Relaxed structures: TiPd2Zn

Biaxial strain was applied to TiPd2Zn in the (001) plane. Positive strain is tensile. The atoms and the rest of the lattice relaxed, so that the only stress is the imposed one.

TiPd2Zn (P4/mmm), +1% biaxial strain in the (001) plane, relaxed in PBEsol (Quantum ESPRESSO):
{"group": "P4/mmm", "cell": {"a": 3.252, "c": 5.565}, "sites": [["Pd", "2g", 0, 0, 0.2494], ["Ti", "1d", 0.5, 0.5, 0.5], ["Zn", "1c", 0.5, 0.5, 0]]}

TiPd2Zn (P4/mmm), +2% biaxial strain in the (001) plane, relaxed in PBEsol (Quantum ESPRESSO):
{"group": "P4/mmm", "cell": {"a": 3.284, "c": 5.524}, "sites": [["Pd", "2g", 0, 0, 0.2493], ["Ti", "1d", 0.5, 0.5, 0.5], ["Zn", "1c", 0.5, 0.5, 0]]}

TiPd2Zn (P4/mmm), +3% biaxial strain in the (001) plane, relaxed in PBEsol (Quantum ESPRESSO):
{"group": "P4/mmm", "cell": {"a": 3.316, "c": 5.491}, "sites": [["Pd", "2g", 0, 0, 0.2492], ["Ti", "1d", 0.5, 0.5, 0.5], ["Zn", "1c", 0.5, 0.5, 0]]}

TiPd2Zn (P4/mmm), +3% biaxial strain in the (001) plane, other dimensions held, relaxed in PBEsol (Quantum ESPRESSO):
{"group": "P4/mmm", "cell": {"a": 3.316, "c": 5.616}, "sites": [["Pd", "2g", 0, 0, 0.2505], ["Ti", "1d", 0.5, 0.5, 0.5], ["Zn", "1c", 0.5, 0.5, 0]]}
